Relaxed structures: Hf2CuZnSi4

In Hf2CuZnSi4, every Hf atom was replaced by Sc, Ti or Zr. Each began in the structure of Hf2CuZnSi4, and the atoms and the lattice relaxed within its symmetry.

Ti2CuZnSi4 (P-4m2), held on the lattice of Hf2CuZnSi4, relaxed in PBEsol (Quantum ESPRESSO):
{"group": "P-4m2", "cell": {"a": 3.662, "c": 8.937}, "sites": [["Cu", "1b", 0.5, 0.5, 0], ["Si", "1c", 0.5, 0.5, 0.5], ["Si", "1d", 0, 0, 0.5], ["Si", "2g", 0, 0.5, 0.1975], ["Ti", "2g", 0, 0.5, 0.7273], ["Zn", "1a", 0, 0, 0]]}
